Relaxed structures: WMo4S4Se6

Sheets with different numbers of layers were taken from layered WMo4S4Se6, stacked as in the bulk. Each sheet stands free in vacuum, and its atoms and in-plane lattice relaxed.

WMo4S4Se6 (Cm), relaxed in rVV10:
{"group": "Cm", "cell": {"a": 24.576, "b": 3.302, "c": 7.507, "beta": 91.1}, "sites": [["Mo", "2a", 0.0681, 0, 0.1333], ["Mo", "2a", 0.1673, 0.5, 0.3354], ["Mo", "2a", 0.2674, 0, 0.5273], ["Mo", "2a", 0.466, 0, 0.9286], ["S", "2a", 0.1664, 0, 0.0953], ["S", "2a", 0.2648, 0.5, 0.2869], ["S", "2a", 0.3027, 0, 0.8337], ["S", "2a", 0.4655, 0.5, 0.6889], ["Se", "2a", 0.0691, 0.5, 0.8726], ["Se", "2a", 0.0981, 0, 0.4624], ["Se", "2a", 0.1998, 0.5, 0.6632], ["Se", "2a", 0.3699, 0, 0.4639], ["Se", "2a", 0.3964, 0.5, 0.0559], ["Se", "2a", 0.4985, 0, 0.2558], ["W", "2a", 0.3675, 0.5, 0.7265]]}

A sheet of WMo4S4Se6 (Cm), 1 layer, relaxed in r2SCAN+D3(BJ):
15
Lattice="14.1434 -0.0004 0 -0.3733 3.2286 0 0 0 16.5028" pbc="T T F"
Se 3.734 0.432 6.503
Se 6.383 2.374 6.549
Se 0.72 1.719 6.562
Se 11.859 3.007 6.559
S 9.313 1.077 6.792
Mo 1.884 0.218 8.214
Mo 12.996 1.503 8.244
Mo 4.481 2.154 8.192
Mo 7.439 0.86 8.273
W 10.045 2.797 8.3
S 3.75 0.434 9.708
S 6.288 2.363 9.759
S 11.915 3.014 9.775
Se 0.758 1.724 9.899
Se 9.291 1.074 10.002

A sheet of WMo4S4Se6 (Cm), 1 layer, relaxed in rVV10:
15
Lattice="14.3396 -0.0008 0 -0.3786 3.274 0 0 0 16.5028" pbc="T T F"
Se 3.786 0.438 6.471
Se 0.73 1.743 6.532
Se 6.473 2.407 6.518
Se 12.023 3.049 6.527
S 9.442 1.092 6.775
Mo 1.911 0.221 8.215
Mo 13.175 1.523 8.245
Mo 4.544 2.184 8.193
Mo 7.542 0.872 8.276
W 10.184 2.837 8.303
S 3.803 0.44 9.728
S 6.375 2.396 9.781
S 12.08 3.056 9.797
Se 0.769 1.748 9.931
Se 9.419 1.089 10.039

A sheet of WMo4S4Se6 (Cm), 2 layers, relaxed in r2SCAN+D3(BJ):
30
Lattice="14.1436 -0.0003 0 -0.3733 3.2284 0 0 0 22.9632" pbc="T T F"
Se 3.734 0.432 6.524
Se 0.722 1.719 6.572
Se 6.372 2.373 6.567
Se 11.857 3.007 6.559
S 9.3 1.075 6.793
Mo 1.882 0.218 8.227
Mo 12.99 1.502 8.246
Mo 4.476 2.153 8.216
Mo 7.431 0.859 8.287
W 10.04 2.797 8.296
S 3.744 0.433 9.732
S 6.284 2.362 9.781
S 11.907 3.013 9.776
Se 0.75 1.723 9.902
Se 9.291 1.074 9.993
Se 11.141 1.288 13.026
Se 2.648 1.942 12.99
Se 8.129 2.576 13.015
Se 13.765 3.227 12.968
S 5.58 0.645 13.224
Mo 0.751 1.723 14.646
Mo 3.708 0.429 14.71
Mo 9.264 1.071 14.698
W 6.308 2.365 14.74
Mo 11.922 3.014 14.682
S 0.025 0.003 16.167
S 2.564 1.932 16.201
S 8.174 2.581 16.223
Se 5.556 0.642 16.44
Se 11.165 1.291 16.363

A sheet of WMo4S4Se6 (Cm), 2 layers, relaxed in rVV10:
30
Lattice="14.3545 -0.0006 0 -0.379 3.2772 0 0 0 22.9632" pbc="T T F"
Se 3.794 0.439 6.477
Se 0.735 1.745 6.524
Se 6.469 2.409 6.521
Se 12.035 3.052 6.506
S 9.437 1.091 6.756
Mo 1.913 0.221 8.21
Mo 13.184 1.525 8.227
Mo 4.545 2.186 8.201
Mo 7.542 0.872 8.273
W 10.191 2.839 8.278
S 3.802 0.44 9.737
S 6.379 2.398 9.789
S 12.085 3.058 9.777
Se 0.762 1.749 9.915
Se 9.432 1.091 10.01
Se 11.306 1.307 13.017
Se 2.688 1.971 12.974
Se 8.247 2.614 13.002
Se 13.968 3.276 12.955
S 5.661 0.655 13.222
Mo 3.762 0.435 14.73
Mo 9.399 1.087 14.719
Mo 0.763 1.749 14.665
Mo 12.099 3.06 14.704
W 6.399 2.4 14.76
S 0.026 0.003 16.205
S 2.602 1.961 16.239
S 8.292 2.619 16.263
Se 11.328 1.31 16.415
Se 5.636 0.652 16.493
